Trigonal CuAuZn2Ge2 from first principles

This crystal was built from PtAuZn2Ge2 (R3m; itself made from PtIn2 by substitution) by replacing Pt by Cu.

How was it computed?
We optimised the atoms and lattice with plane-wave PBEsol in VASP, keeping the symmetry. For comparison we relaxed it with the machine-learned potential PET-OMat-S.

Computing times, on virtual CPUs of a shared server
Method | k-points | One run
PBEsol (VASP) | 10×10×10 | 4.9 min on 1 CPU
PET-OMat-S | n/a | under 1 s on 1 CPU
One run is the wall time to compute the 6-atom cell from scratch, at fixed geometry with those k-points, plus any analysis of its bands, orbitals and charges, which differs between methods.

The density of states is a broadened average over interpolated bands, and can be 20% or more from the value at the Fermi level itself.

Where are the atoms?
The crystal is trigonal (R3m). Its primitive cell in extended XYZ format, in Å:
6
Lattice="2.0679 -3.5816 0 -2.0679 -3.5816 0 0 2.3878 -6.8801" pbc="T T T"
Zn 0 -2.388 -0.768
Zn 0 -4.776 -4.452
Ge 0 0 -2.428
Ge 0 -2.388 -6.11
Cu 0 0 -0.006
Au 0 -2.388 -3.436

What does the calculation predict?
Property | PBEsol | PET-OMat-S
Formation energy (eV/atom) | −0.032 | −0.036
Volume per atom (Å³) | 16.99 | 17.84
Bulk modulus (GPa) | n/a | 85
Density of states at E_F (states/eV per atom) | 0.31 | n/a

It has no band gap in PBEsol.

What is known of its stability?
At 0 K, PET-OMat-S finds no imaginary vibration in a supercell of 24 atoms.